Relaxed structures: LiNbO2

In LiNbO2, one O atom in 16 was replaced by N, F or Cl. All runs used one cell of 32 atoms, in which the atoms and the lattice relaxed.

N substituting for O in LiNbO2 (P63/mmc), 1 in 16, relaxed in PBEsol (Quantum ESPRESSO):
{"group": "P3m1", "cell": {"a": 5.813, "c": 10.352}, "sites": [["Li", "1b", "1/3", "2/3", 0.0002], ["Li", "1b", "1/3", "2/3", 0.4978], ["Li", "3d", 0.3275, 0.1637, 0.0036], ["Li", "3d", 0.3347, 0.1674, 0.4991], ["N", "1a", 0, 0, 0.1308], ["Nb", "1a", 0, 0, 0.7495], ["Nb", "1c", "2/3", "1/3", 0.2495], ["Nb", "3d", 0.1645, 0.329, 0.2489], ["Nb", "3d", 0.5, 0.0001, 0.7495], ["O", "1a", 0, 0, 0.3772], ["O", "1c", "2/3", "1/3", 0.6231], ["O", "1c", "2/3", "1/3", 0.8752], ["O", "3d", 0.0001, 0.5, 0.1244], ["O", "3d", 0.1667, 0.3334, 0.6232], ["O", "3d", 0.167, 0.3339, 0.8752], ["O", "3d", 0.5012, 0.0024, 0.375]]}

F substituting for O in LiNbO2 (P63/mmc), 1 in 16, spin-polarized, relaxed in PBEsol (Quantum ESPRESSO):
{"group": "P3m1", "cell": {"a": 5.772, "c": 10.525}, "sites": [["F", "1a", 0, 0, 0.0804], ["Li", "1b", "1/3", "2/3", 0.003], ["Li", "1b", "1/3", "2/3", 0.5016], ["Li", "3d", 0.3312, 0.1656, 0.5018], ["Li", "3d", 0.3441, 0.1721, 0.9943], ["Nb", "1a", 0, 0, 0.7499], ["Nb", "1c", "2/3", "1/3", 0.2537], ["Nb", "3d", 0.0006, 0.5003, 0.7494], ["Nb", "3d", 0.1654, 0.3309, 0.2555], ["O", "1a", 0, 0, 0.3848], ["O", "1c", "2/3", "1/3", 0.6247], ["O", "1c", "2/3", "1/3", 0.8763], ["O", "3d", 0.0005, 0.5002, 0.3801], ["O", "3d", 0.0006, 0.5003, 0.1284], ["O", "3d", 0.1667, 0.3334, 0.6245], ["O", "3d", 0.1678, 0.3356, 0.8746]]}

Cl substituting for O in LiNbO2 (P63/mmc), 1 in 16, spin-polarized, relaxed in r2SCAN (VASP):
{"group": "P3m1", "cell": {"a": 5.845, "c": 10.673}, "sites": [["Cl", "1a", 0, 0, 0.0925], ["Li", "1b", "1/3", "2/3", 0.0063], ["Li", "1b", "1/3", "2/3", 0.5029], ["Li", "3d", 0.3336, 0.1668, 0.5], ["Li", "3d", 0.3763, 0.1881, 0.9876], ["Nb", "1a", 0, 0, 0.7481], ["Nb", "1c", "2/3", "1/3", 0.2573], ["Nb", "3d", 0.0018, 0.5009, 0.7468], ["Nb", "3d", 0.1708, 0.3417, 0.2596], ["O", "1a", 0, 0, 0.382], ["O", "1c", "2/3", "1/3", 0.625], ["O", "1c", "2/3", "1/3", 0.8731], ["O", "3d", 0.0017, 0.5008, 0.1297], ["O", "3d", 0.1665, 0.333, 0.6241], ["O", "3d", 0.1684, 0.3369, 0.8711], ["O", "3d", 0.5014, 0.0029, 0.3856]]}

Cl substituting for O in LiNbO2 (P63/mmc), 1 in 16, spin-polarized, relaxed in PBEsol (Quantum ESPRESSO):
{"group": "P3m1", "cell": {"a": 5.818, "c": 10.643}, "sites": [["Cl", "1a", 0, 0, 0.0938], ["Li", "1b", "1/3", "2/3", 0.0074], ["Li", "1b", "1/3", "2/3", 0.5017], ["Li", "3d", 0.3334, 0.1667, 0.5007], ["Li", "3d", 0.3753, 0.1876, 0.9865], ["Nb", "1a", 0, 0, 0.7482], ["Nb", "1c", "2/3", "1/3", 0.2573], ["Nb", "3d", 0.0017, 0.5009, 0.7469], ["Nb", "3d", 0.1706, 0.3411, 0.2593], ["O", "1a", 0, 0, 0.3814], ["O", "1c", "2/3", "1/3", 0.6253], ["O", "1c", "2/3", "1/3", 0.8726], ["O", "3d", 0.0016, 0.5008, 0.1302], ["O", "3d", 0.1664, 0.3329, 0.6244], ["O", "3d", 0.1681, 0.3363, 0.871], ["O", "3d", 0.5015, 0.003, 0.385]]}
